Relaxed structures: TiNi2Al3

In TiNi2Al3, one Ti atom in 4 was replaced by Mn, Mo or Ta. All runs used one cell of 24 atoms, in which the atoms and the lattice relaxed.

TiNi2Al3 (P4/mmm), relaxed in PBEsol:
{"group": "P4/mmm", "cell": {"a": 2.843, "c": 9.687}, "sites": [["Al", "1d", 0.5, 0.5, 0.5], ["Al", "2h", 0.5, 0.5, 0.2019], ["Ni", "2g", 0, 0, 0.3514], ["Ti", "1a", 0, 0, 0]]}

Mn substituting for Ti in TiNi2Al3 (P4/mmm), 1 in 4, spin-polarized, relaxed in PBEsol:
{"group": "I4/mmm", "cell": {"a": 5.685, "c": 19.099}, "sites": [["Al", "8f", 0.25, 0.25, 0.25], ["Al", "16m", 0.2468, 0.2468, 0.0988], ["Mn", "2a", 0, 0, 0], ["Ni", "4e", 0, 0, 0.1768], ["Ni", "4e", 0, 0, 0.3257], ["Ni", "8g", 0, 0.5, 0.1738], ["Ti", "2b", 0, 0, 0.5], ["Ti", "4c", 0, 0.5, 0]]}

Mo substituting for Ti in TiNi2Al3 (P4/mmm), 1 in 4, relaxed in PBEsol:
{"group": "I4/mmm", "cell": {"a": 5.638, "c": 19.551}, "sites": [["Al", "8f", 0.25, 0.25, 0.25], ["Al", "16m", 0.2484, 0.2484, 0.1005], ["Mo", "2a", 0, 0, 0], ["Ni", "4e", 0, 0, 0.1758], ["Ni", "4e", 0, 0, 0.3261], ["Ni", "8g", 0, 0.5, 0.1753], ["Ti", "2b", 0, 0, 0.5], ["Ti", "4c", 0, 0.5, 0]]}

Ta substituting for Ti in TiNi2Al3 (P4/mmm), 1 in 4, relaxed in PBEsol:
{"group": "I4/mmm", "cell": {"a": 5.688, "c": 19.407}, "sites": [["Al", "8f", 0.25, 0.25, 0.25], ["Al", "16m", 0.2494, 0.2494, 0.3986], ["Ni", "4e", 0, 0, 0.175], ["Ni", "4e", 0, 0, 0.3245], ["Ni", "8g", 0, 0.5, 0.1761], ["Ta", "2a", 0, 0, 0], ["Ti", "2b", 0, 0, 0.5], ["Ti", "4c", 0, 0.5, 0]]}
